Relaxed structures: Ti3Ge2

Films of Ti3Ge2 with (100) faces were cut to different thicknesses. Each has the bulk's composition, and bare surfaces. The in-plane lattice was held at the bulk's, and all atoms relaxed.

Ti3Ge2 (P4/mbm), relaxed in r2SCAN (VASP):
{"group": "P4/mbm", "cell": {"a": 6.77, "c": 3.497}, "sites": [["Ge", "4g", 0.1332, 0.3668, 0], ["Ti", "2a", 0, 0, 0], ["Ti", "4h", 0.1688, 0.6688, 0.5]]}

Ti3Ge2 (P4/mbm), relaxed in PBEsol (Quantum ESPRESSO):
{"group": "P4/mbm", "cell": {"a": 6.737, "c": 3.443}, "sites": [["Ge", "4g", 0.1333, 0.3667, 0], ["Ti", "2a", 0, 0, 0], ["Ti", "4h", 0.1689, 0.6689, 0.5]]}

The (100) surface of Ti3Ge2 (P4/mbm), 6.7 Å film, relaxed in r2SCAN (VASP):
10
Lattice="6.77 0 0 0 3.4968 0 0 0 18.6471" pbc="T T F"
Ti 5.613 1.748 6.643
Ge 0.893 0 6.666
Ti 3.411 0 7.604
Ge 5.898 0 8.545
Ti 1.11 1.748 8.828
Ti 4.495 1.748 9.819
Ge 2.513 0 10.102
Ti 0.026 0 11.043
Ge 4.278 0 11.981
Ti 2.228 1.748 12.004

The (100) surface of Ti3Ge2 (P4/mbm), 6.7 Å film, relaxed in PBEsol (Quantum ESPRESSO):
10
Lattice="6.7367 0 0 0 3.4435 0 0 0 18.6471" pbc="T T F"
Ge 0.898 0 6.664
Ti 5.556 1.722 6.655
Ti 3.402 0 7.627
Ge 5.874 0 8.544
Ti 1.112 1.722 8.83
Ti 4.48 1.722 9.817
Ge 2.506 0 10.103
Ti 0.034 0 11.02
Ge 4.266 0 11.983
Ti 2.187 1.722 11.992

The (100) surface of Ti3Ge2 (P4/mbm), 10.1 Å film, relaxed in r2SCAN (VASP):
15
Lattice="6.77 0 0 0 3.4968 0 0 0 22.0172" pbc="T T F"
Ge 0.838 0 6.645
Ti 5.557 1.748 6.634
Ti 3.38 0 7.616
Ge 5.878 0 8.53
Ti 1.128 1.748 8.765
Ti 4.51 1.748 9.845
Ge 2.475 0 10.109
Ti 0 0 11.009
Ge 4.295 0 11.908
Ti 2.26 1.748 12.172
Ti 5.642 1.748 13.253
Ge 0.892 0 13.487
Ti 3.39 0 14.401
Ge 5.932 0 15.372
Ti 1.213 1.748 15.383

The (100) surface of Ti3Ge2 (P4/mbm), 10.1 Å film, relaxed in PBEsol (Quantum ESPRESSO):
15
Lattice="6.7367 0 0 0 3.4435 0 0 0 22.0172" pbc="T T F"
Ge 0.843 0 6.647
Ti 5.502 1.722 6.653
Ti 3.368 0 7.647
Ge 5.853 0 8.539
Ti 1.125 1.722 8.775
Ti 4.489 1.722 9.848
Ge 2.459 0 10.117
Ti 0 0 11.009
Ge 4.278 0 11.9
Ti 2.247 1.722 12.17
Ti 5.612 1.722 13.242
Ge 0.883 0 13.478
Ti 3.369 0 14.37
Ge 5.894 0 15.371
Ti 1.235 1.722 15.364

The (100) surface of Ti3Ge2 (P4/mbm), 13.5 Å film, relaxed in r2SCAN (VASP):
20
Lattice="6.77 0 0 0 3.4968 0 0 0 25.3874" pbc="T T F"
Ge 0.854 0 6.625
Ti 5.576 1.748 6.621
Ti 3.397 0 7.6
Ge 5.897 0 8.518
Ti 1.147 1.748 8.742
Ti 4.533 1.748 9.835
Ge 2.486 0 10.089
Ti 0.013 0 11.01
Ge 4.301 0 11.892
Ti 2.262 1.748 12.147
Ti 5.647 1.748 13.24
Ge 0.916 0 13.495
Ti 3.398 0 14.377
Ge 5.871 0 15.298
Ti 1.148 1.748 15.552
Ti 4.532 1.748 16.645
Ge 2.512 0 16.869
Ti 0.012 0 17.787
Ge 4.239 0 18.763
Ti 2.191 1.748 18.767

The (100) surface of Ti3Ge2 (P4/mbm), 13.5 Å film, relaxed in PBEsol (Quantum ESPRESSO):
20
Lattice="6.7367 0 0 0 3.4435 0 0 0 25.3874" pbc="T T F"
Ge 0.856 0 6.645
Ti 5.522 1.722 6.658
Ti 3.386 0 7.647
Ge 5.873 0 8.546
Ti 1.145 1.722 8.766
Ti 4.51 1.722 9.848
Ge 2.472 0 10.11
Ti 0.016 0 11.021
Ge 4.284 0 11.897
Ti 2.251 1.722 12.152
Ti 5.619 1.722 13.236
Ge 0.916 0 13.49
Ti 3.385 0 14.367
Ge 5.84 0 15.278
Ti 1.142 1.722 15.539
Ti 4.514 1.722 16.621
Ge 2.505 0 16.841
Ti 0.018 0 17.74
Ge 4.224 0 18.742
Ti 2.154 1.722 18.73
